Crystal record: Zr2HfTiSi4 (P21)

This crystal was modelled from ZrTiSi2 (Pmn21; itself made from TiSi by substitution) by making a 2 + 2 superlattice of Ti and Hf (100) planes (on the ordered crystal's own axes).

Method
VASP relaxed the cell in r2SCAN, with PBE PAW potentials (Si, Ti_sv, Zr_sv, Hf_pv), a 450 eV cutoff, Gaussian smearing of 0.1 eV. A copy was also relaxed with PBEsol (GPAW) and the machine-learned potential PET-MAD-S 1.6.

Computing times, on virtual CPUs of a shared Intel Xeon server
Method | k-points | One run
r2SCAN (VASP) | 7×5×5 | not given
PBEsol (GPAW) | 7×5×5 | 4.9 min on 8 CPUs
LAK (VASP) | 7×5×5 | not given
PET-MAD-S 1.6 | n/a | under 1 s on 1 CPU
One run is the wall time to compute the 16-atom cell from scratch, at fixed geometry with those k-points, plus any analysis of its bands, orbitals and charges, which differs between methods.

The density of states is a broadened average over interpolated bands, and can be 20% or more from the value at the Fermi level itself.

Structure
Monoclinic, P21 (No. 4), with a = 6.861 Å, b = 5.223 Å, c = 7.496 Å, β = 90.0°
Si 2a (0.201, 0.635, 0.128), 2a (0.804, 0.143, 0.378), 2a (0.286, 0.360, 0.871), 2a (0.282, 0.361, 0.379)
Hf 2a (0.075, 0.124, 0.125)
Ti 2a (0.072, 0.128, 0.625)
Zr 2a (0.574, 0.373, 0.127), 2a (0.576, 0.376, 0.623)

Stability
At 0 K, PET-MAD-S 1.6 finds no imaginary vibration in a supercell of 64 atoms.

Properties
Formation energy (eV/atom): PBEsol gives −0.933, PET-MAD-S 1.6 gives −0.894
Volume per atom (Å³): r2SCAN gives 16.79, PBEsol gives 16.52, PET-MAD-S 1.6 gives 16.82
Bulk modulus (GPa): PET-MAD-S 1.6 gives 134
Density of states within 0.4 eV of E_F (states/eV per atom): r2SCAN gives 0.31, PBEsol gives 0.34

It has no band gap in r2SCAN, and the states at the Fermi level are mainly Zr d and Ti d.